W3TeO12 (Pmmm)

This crystal was derived from W3MoO12 (Pmmm; itself made from WO3 by substitution) by replacing Mo by Te.

How was it computed?
PBE: plane-wave DFT (VASP), gave the structure
PBE0@PBE: hybrid DFT (GPAW), at the PBE geometry
MACE-MPA-0: machine-learned potential, relaxed for itself
rSCAN: meta-GGA DFT (GPAW), at the PBE geometry

Computing times, on virtual CPUs of a shared server
Method | k-points | One run
PBE (VASP) | 9×6×3 | not given
rSCAN (GPAW) | 9×6×3 | 15 min on 8 CPUs
PBE0@PBE (GPAW) | 5×4×2 | 13 min on 8 CPUs
MACE-MPA-0 | n/a | under 1 s on 1 CPU
One run is the wall time to compute the 16-atom cell from scratch, at fixed geometry with those k-points, plus any analysis of its bands, orbitals and charges, which differs between methods.

A machine-learned potential finds that this structure, once disturbed, distorts and gains at least 16 meV per atom. The PBE0@PBE k-mesh misses a band edge, which was reached by a step of 0.09 eV along the PBE bands. Spin-orbit coupling is left out of the properties listed below, though the crystal holds Te and W.

Where are the atoms?
The crystal is orthorhombic (Pmmm). Its primitive cell in POSCAR format:
W3TeO12
1.0
3.8286 0 0
0 0 -5.4111
0 10.8187 0
O Te W
12 1 3
Direct
0 0.2507 0.1252
0 0.2507 0.8748
0.5 0 0
0 0.7493 0.8748
0 0.7504 0.625
0.5 0.5 0.7523
0 0.2496 0.625
0 0.2496 0.375
0.5 0 0.5
0 0.7504 0.375
0 0.7493 0.1252
0.5 0.5 0.2477
0 0 0.5
0 0 0
0 0.5 0.7497
0 0.5 0.2503

Te has 6 O at 1.91 Å; W has 6 O at 1.91 to 1.92 Å.

What is known of its stability?
At 0 K, MACE-MPA-0 finds it unstable, with imaginary vibration at the zone centre (down to 61i cm⁻¹).

What does the calculation predict?
Band gap (eV): PBE gives 1.23, PBE0@PBE gives 3.40, rSCAN gives 1.49
Formation energy (eV/atom): PBE gives −1.786
Volume per atom (Å³): PBE gives 14.01, MACE-MPA-0 gives 14.30

In PBE the gap is indirect; the valence edge is mainly O p; the conduction edge is mainly W d.